Relaxed structures: InGa5AlAs7

One point defect at a time was put into InGa5AlAs7: As vacancy (site 7 of 7); F interstitial. The perfect cell has 42 atoms. Its lattice was held, and the atoms relaxed.

InGa5AlAs7 (R3m), relaxed in r2SCAN:
{"group": "R3m", "cell": {"a": 4.052, "c": 69.576}, "sites": [["Al", "3a", 0, 0, 0.2877], ["As", "3a", 0, 0, 0.0365], ["As", "3a", 0, 0, 0.1769], ["As", "3a", 0, 0, 0.323], ["As", "3a", 0, 0, 0.4634], ["As", "3a", 0, 0, 0.6097], ["As", "3a", 0, 0, 0.75], ["As", "3a", 0, 0, 0.8901], ["Ga", "3a", 0, 0, 0.0013], ["Ga", "3a", 0, 0, 0.1416], ["Ga", "3a", 0, 0, 0.4282], ["Ga", "3a", 0, 0, 0.7147], ["Ga", "3a", 0, 0, 0.8551], ["In", "3a", 0, 0, 0.5718]]}

InGa5AlAs7 (R3m), relaxed in PBEsol:
{"group": "R3m", "cell": {"a": 4.046, "c": 69.435}, "sites": [["Al", "3a", 0, 0, 0.7124], ["As", "3a", 0, 0, 0.1098], ["As", "3a", 0, 0, 0.25], ["As", "3a", 0, 0, 0.3904], ["As", "3a", 0, 0, 0.5365], ["As", "3a", 0, 0, 0.677], ["As", "3a", 0, 0, 0.823], ["As", "3a", 0, 0, 0.9634], ["Ga", "3a", 0, 0, 0.1449], ["Ga", "3a", 0, 0, 0.2853], ["Ga", "3a", 0, 0, 0.5718], ["Ga", "3a", 0, 0, 0.8584], ["Ga", "3a", 0, 0, 0.9987], ["In", "3a", 0, 0, 0.4282]]}

InGa5AlAs7 (R3m), relaxed in r2SCAN+D3(BJ)-ATM:
{"group": "R3m", "cell": {"a": 4.037, "c": 69.32}, "sites": [["Al", "3a", 0, 0, 0.2877], ["As", "3a", 0, 0, 0.0366], ["As", "3a", 0, 0, 0.1769], ["As", "3a", 0, 0, 0.323], ["As", "3a", 0, 0, 0.4634], ["As", "3a", 0, 0, 0.6097], ["As", "3a", 0, 0, 0.75], ["As", "3a", 0, 0, 0.8901], ["Ga", "3a", 0, 0, 0.0013], ["Ga", "3a", 0, 0, 0.1416], ["Ga", "3a", 0, 0, 0.4282], ["Ga", "3a", 0, 0, 0.7147], ["Ga", "3a", 0, 0, 0.855], ["In", "3a", 0, 0, 0.5718]]}

A neutral As vacancy (site 7 of 7) in InGa5AlAs7 (R3m), 42-atom cell, relaxed in r2SCAN:
41
Lattice="0 -7.0187 0 -6.0783 -3.5093 0 2.0261 -1.1698 -23.1919" pbc="T T T"
Ga -2.365 -7.993 -22.979
As -0.051 -7.006 -22.469
As -2.063 -3.471 -22.469
Al -3.915 -7.098 -20.386
Al 0.083 -7.053 -20.037
Al -1.955 -3.564 -20.037
As 0.145 -2.423 -19.382
As -3.97 -9.356 -19.31
As -1.987 -5.921 -19.31
In -4.014 -9.344 -16.655
In -2.019 -5.89 -16.655
In 0.076 -2.383 -16.712
As -1.955 -8.229 -15.612
As -4.025 -4.681 -15.609
As 0.015 -4.702 -15.609
Ga -1.999 -8.204 -13.153
Ga -4.037 -4.687 -13.15
Ga 0.015 -4.688 -13.15
As -4.034 -7.029 -12.339
As 0.016 -7.027 -12.328
As -2.011 -3.519 -12.328
Ga -4.053 -7.018 -9.86
Ga 0 -7.02 -9.855
Ga -2.025 -3.509 -9.855
As -4.054 -9.357 -9.039
As -2.028 -5.848 -9.039
As -0.003 -2.338 -9.027
Ga -4.067 -9.347 -6.566
Ga -2.044 -5.841 -6.566
Ga -0.023 -2.326 -6.545
As -2.062 -8.168 -5.727
As -4.064 -4.668 -5.743
As -0.016 -4.674 -5.743
Ga -4.096 -4.685 -3.268
Ga -0.017 -4.639 -3.268
Ga -2.104 -8.143 -3.242
As -0.041 -7.02 -2.478
As -2.046 -3.473 -2.478
As -4.139 -6.969 -2.338
Ga -0.054 -7.042 -0.018
Ga -2.033 -3.451 -0.018

A neutral As vacancy (site 7 of 7) in InGa5AlAs7 (R3m), 42-atom cell, relaxed in PBEsol:
41
Lattice="0 -7.0087 0 -6.0697 -3.5044 0 2.0232 -1.1681 -23.145" pbc="T T T"
Ga -2.215 -8.066 -23.02
Ga -4.05 -4.906 -23.015
Ga 0.201 -4.553 -23.015
As 0.001 -7.006 -22.44
As -2.025 -3.507 -22.44
Al -4.05 -7.007 -20.568
Al -0.002 -7.008 -20.011
Al -2.025 -3.503 -20.011
As -4.048 -9.249 -19.349
As -2.107 -5.887 -19.349
As 0.078 -2.382 -19.346
In -4.049 -9.285 -16.713
In -2.077 -5.869 -16.713
In 0.049 -2.364 -16.71
As -1.99 -8.196 -15.6
As -0.039 -4.694 -15.6
As -4.047 -4.628 -15.6
Ga -2.017 -8.18 -13.136
Ga -4.046 -4.664 -13.135
Ga -0.007 -4.677 -13.135
As -4.047 -7.009 -12.324
As 0 -7.011 -12.3
As -2.022 -3.503 -12.3
Ga -4.049 -7.007 -9.835
Ga 0 -7.012 -9.82
Ga -2.02 -3.503 -9.82
As -4.046 -9.343 -9.008
As -2.025 -5.842 -9.008
As 0.002 -2.338 -8.987
Ga -4.045 -9.344 -6.527
Ga -2.024 -5.842 -6.527
Ga 0.003 -2.338 -6.495
As -2.033 -8.171 -5.697
As -4.033 -4.665 -5.696
As 0 -4.688 -5.696
Ga -2.021 -8.178 -3.21
Ga -4.043 -4.672 -3.208
Ga 0.001 -4.676 -3.208
As -4.075 -6.992 -2.376
As 0.001 -7.047 -2.372
As -1.989 -3.486 -2.372

A neutral As vacancy (site 7 of 7) in InGa5AlAs7 (R3m), 42-atom cell, relaxed in r2SCAN+D3(BJ)-ATM:
41
Lattice="0 -6.9918 0 -6.0551 -3.4959 0 2.0184 -1.1653 -23.1066" pbc="T T T"
Ga -2.344 -7.969 -22.902
As -0.046 -6.976 -22.388
As -2.055 -3.464 -22.388
Al -3.912 -7.064 -20.351
Al 0.076 -7.023 -19.964
Al -1.953 -3.546 -19.964
As 0.143 -2.413 -19.316
As -3.962 -9.308 -19.25
As -1.994 -5.899 -19.25
In 0.074 -2.373 -16.658
In -4.003 -9.302 -16.605
In -2.019 -5.867 -16.605
As -1.95 -8.197 -15.557
As -4.013 -4.657 -15.553
As 0.008 -4.684 -15.553
Ga -1.994 -8.171 -13.106
Ga -4.024 -4.667 -13.103
Ga 0.012 -4.669 -13.103
As -4.021 -7.001 -12.295
As 0.014 -6.999 -12.282
As -2.005 -3.504 -12.282
Ga -4.038 -6.991 -9.823
Ga 0 -6.993 -9.817
Ga -2.017 -3.495 -9.817
As -4.039 -9.321 -9.003
As -2.02 -5.825 -9.003
As -0.003 -2.329 -8.989
Ga -4.051 -9.312 -6.539
Ga -2.034 -5.82 -6.539
Ga -0.021 -2.319 -6.515
As -2.052 -8.137 -5.703
As -4.046 -4.65 -5.716
As -0.014 -4.659 -5.716
Ga -2.09 -8.116 -3.227
Ga -4.074 -4.665 -3.248
Ga -0.015 -4.627 -3.248
As -0.038 -6.999 -2.457
As -2.031 -3.46 -2.457
As -4.118 -6.945 -2.329
Ga -1.993 -3.419 0
Ga -0.054 -0.06 0

A neutral F interstitial in InGa5AlAs7 (R3m), 42-atom cell, relaxed in r2SCAN:
43
Lattice="0 -7.0187 0 -6.0783 -3.5093 0 2.0261 -1.1698 -23.1919" pbc="T T T"
As -4.099 -7.03 -22.568
As -0.047 -7.03 -22.568
As -2.072 -3.521 -22.299
Al -4.098 -7.029 -20.124
Al -0.048 -7.031 -20.124
Al -2.072 -3.521 -19.577
As -4.208 -9.307 -19.316
As -2.074 -5.984 -19.312
As 0.06 -2.289 -19.312
F -2.075 -3.519 -17.76
In -4.087 -9.377 -16.676
In -2.073 -5.851 -16.672
In -0.055 -2.356 -16.672
As -2.076 -8.188 -15.541
As -4.111 -4.693 -15.541
As -0.041 -4.694 -15.543
Ga -2.069 -8.198 -13.114
Ga -4.098 -4.695 -13.114
Ga -0.038 -4.695 -13.115
As -4.096 -7.032 -12.302
As -0.044 -7.031 -12.302
As -2.07 -3.522 -12.309
Ga -2.072 -3.521 -9.854
Ga -4.098 -7.032 -9.849
Ga -0.045 -7.03 -9.849
As -2.073 -5.859 -9.053
As -0.048 -2.351 -9.053
As -4.099 -9.37 -9.047
Ga -4.098 -9.37 -6.585
Ga -2.073 -5.86 -6.594
Ga -0.047 -2.351 -6.594
As -2.071 -8.197 -5.798
As -4.1 -4.694 -5.798
As -0.051 -4.688 -5.798
Ga -2.068 -8.198 -3.332
Ga -4.099 -4.695 -3.332
Ga -0.05 -4.688 -3.332
As -4.1 -7.041 -2.545
As -0.038 -7.023 -2.545
As -2.085 -3.514 -2.545
Ga -6.066 -10.507 -0.072
Ga -4.098 -7.097 -0.072
Ga -2.127 -3.49 -0.073

A neutral F interstitial in InGa5AlAs7 (R3m), 42-atom cell, relaxed in PBEsol:
43
Lattice="0 -7.0087 0 -6.0697 -3.5044 0 2.0232 -1.1681 -23.145" pbc="T T T"
As -4.092 -7.02 -22.532
As -0.046 -7.021 -22.532
As -2.069 -3.516 -22.233
Al -4.093 -7.019 -20.089
Al -0.047 -7.021 -20.089
Al -2.069 -3.516 -19.543
As -4.201 -9.294 -19.275
As -2.071 -5.975 -19.272
As 0.06 -2.285 -19.272
F -2.072 -3.515 -17.721
In -4.094 -9.356 -16.642
In -2.071 -5.856 -16.639
In -0.044 -2.345 -16.639
As -2.073 -8.187 -15.514
As -4.096 -4.682 -15.514
As -0.05 -4.682 -15.516
Ga -2.067 -8.187 -13.088
Ga -4.093 -4.687 -13.088
Ga -0.04 -4.688 -13.089
As -4.091 -7.022 -12.28
As -0.044 -7.021 -12.28
As -2.068 -3.517 -12.285
Ga -4.093 -7.022 -9.829
Ga -0.045 -7.02 -9.829
Ga -2.07 -3.516 -9.833
As -4.093 -9.356 -9.028
As -2.071 -5.851 -9.035
As -0.048 -2.347 -9.035
Ga -4.092 -9.357 -6.569
Ga -2.07 -5.852 -6.58
Ga -0.047 -2.348 -6.58
As -2.067 -8.185 -5.785
As -4.094 -4.688 -5.785
As -0.051 -4.681 -5.785
Ga -2.064 -8.186 -3.323
Ga -4.093 -4.69 -3.323
Ga -0.051 -4.682 -3.323
As -4.094 -7.033 -2.537
As -0.036 -7.013 -2.537
As -2.082 -3.509 -2.537
Ga -6.052 -10.489 -0.069
Ga -4.092 -7.093 -0.069
Ga -2.129 -3.482 -0.07

A neutral F interstitial in InGa5AlAs7 (R3m), 42-atom cell, relaxed in r2SCAN+D3(BJ)-ATM:
43
Lattice="0 -6.9918 0 -6.0551 -3.4959 0 2.0184 -1.1653 -23.1066" pbc="T T T"
As -4.083 -7.003 -22.489
As -0.047 -7.003 -22.489
As -2.064 -3.508 -22.213
Al -4.083 -7.002 -20.054
Al -0.047 -7.004 -20.054
Al -2.064 -3.508 -19.511
As -4.192 -9.271 -19.248
As -2.066 -5.961 -19.244
As 0.06 -2.279 -19.244
F -2.067 -3.506 -17.693
In -4.073 -9.339 -16.618
In -2.065 -5.83 -16.614
In -0.053 -2.345 -16.614
As -2.069 -8.158 -15.481
As -4.094 -4.675 -15.481
As -0.042 -4.675 -15.484
Ga -2.061 -8.167 -13.063
Ga -4.083 -4.677 -13.063
Ga -0.038 -4.677 -13.065
As -4.081 -7.005 -12.255
As -0.044 -7.004 -12.255
As -2.062 -3.509 -12.263
Ga -4.082 -7.005 -9.811
Ga -0.045 -7.003 -9.811
Ga -2.064 -3.508 -9.816
As -4.083 -9.334 -9.012
As -2.065 -5.837 -9.018
As -0.048 -2.342 -9.018
Ga -4.082 -9.334 -6.559
Ga -2.065 -5.837 -6.569
Ga -0.047 -2.342 -6.569
As -2.063 -8.165 -5.776
As -4.085 -4.676 -5.776
As -0.051 -4.67 -5.776
Ga -2.06 -8.166 -3.319
Ga -4.083 -4.678 -3.319
Ga -0.05 -4.67 -3.319
As -4.085 -7.015 -2.536
As -0.037 -6.996 -2.536
As -2.077 -3.5 -2.536
Ga -6.042 -10.466 -0.072
Ga -4.082 -7.071 -0.072
Ga -2.12 -3.475 -0.073
